Computed properties of Pb4TiRuO8 (Cmmm)

This crystal was built from Sr2TiO4 (I4/mmm) by replacing 50% of the Ti by Ru in an ordered pattern, then replacing Sr by Pb.

Method
Structure relaxed by r2SCAN in the program VASP. Relaxed separately: PBEsol (VASP) and the machine-learned potential MACE-MPA-0.

Computing times, on virtual CPUs of a shared Intel Xeon server
Method | k-points | One run
r2SCAN (VASP) | 6×6×6 | not given
r2SCAN (GPAW) | 6×6×6 | 21 min on 8 CPUs
PBEsol (VASP) | 6×6×6 | not given
r2SCAN-L (VASP) | 6×6×6 | not given
LAK (VASP) | 6×6×6 | not given
HSE06 (VASP) | 3×3×3 | not given
MACE-MPA-0 | n/a | under 1 s on 1 CPU
One run is the wall time to compute the 14-atom cell from scratch, at fixed geometry with those k-points, plus any analysis of its bands, orbitals and charges, which differs between methods.

A machine-learned potential finds that this structure, once disturbed, distorts and gains at least 26 meV per atom. r2SCAN often misses the gap of magnetic compounds like this one. The density of states is a broadened average over interpolated bands, and can be 20% or more from the value at the Fermi level itself. The spins were started parallel, and another order may lie lower.

Structure
{"space_group": "Cmmm (No. 65)", "abc_angstrom": [5.597, 12.785, 5.557], "angles": [90, 90, 90], "sites": [["O", "8o", 0.2563, 0, 0.25], ["O", "4i", 0, 0.154, 0], ["O", "4j", 0, 0.3433, 0.5], ["Ru", "2a", 0, 0, 0], ["Ti", "2c", 0, 0.5, 0.5], ["Pb", "4i", 0, 0.3563, 0], ["Pb", "4j", 0, 0.1494, 0.5]]}

Properties
Property | Method and value
Formation energy (eV/atom) | r2SCAN gives −1.635, PBEsol gives −1.512, MACE-MPA-0 gives −1.586
Spin moment per atom (μB) | r2SCAN gives 0.14, PBEsol gives 0.14
Volume per atom (Å³) | r2SCAN gives 14.20, PBEsol gives 13.85, MACE-MPA-0 gives 14.43
Density of states within 0.4 eV of E_F (states/eV per atom) | r2SCAN gives 0.20, PBEsol gives 0.28

It has no band gap in r2SCAN, and the states at the Fermi level are mainly Ru d. PBEsol+DMFT in the program w2dynamics has no result, as its self-consistent loop didn't settle.

Stability
At 0 K, MACE-MPA-0 finds it unstable, with imaginary vibration at the zone centre (down to 79i cm⁻¹).